Relaxed structures: WGeSi

Shear strain was applied to WGeSi between [100] and [001]. The strain is the decrease of the right angle between them, in hundredths of a radian. Only the atoms relaxed in the strained cells.

WGeSi (I4mm), +1.12% shear strain between [100] and [001], relaxed in PBEsol (Quantum ESPRESSO):
{"group": "Cm", "cell": {"a": 8.607, "b": 3.252, "c": 3.252, "beta": 111.56}, "sites": [["Ge", "2a", 0.1656, 0.5, 0.6652], ["Si", "2a", 0.3375, 0, 0.3378], ["W", "2a", 0.4968, 0.5, 0.997]]}

WGeSi (I4mm), +2.25% shear strain between [100] and [001], relaxed in PBEsol (Quantum ESPRESSO):
{"group": "Cm", "cell": {"a": 8.573, "b": 3.252, "c": 3.252, "beta": 111.0}, "sites": [["Ge", "2a", 0.1657, 0.5, 0.6648], ["Si", "2a", 0.3375, 0, 0.338], ["W", "2a", 0.4968, 0.5, 0.9972]]}

WGeSi (I4mm), +3.38% shear strain between [100] and [001], relaxed in PBEsol (Quantum ESPRESSO):
{"group": "Cm", "cell": {"a": 8.54, "b": 3.252, "c": 3.252, "beta": 110.44}, "sites": [["Ge", "2a", 0.1657, 0.5, 0.6644], ["Si", "2a", 0.3375, 0, 0.3382], ["W", "2a", 0.4968, 0.5, 0.9974]]}
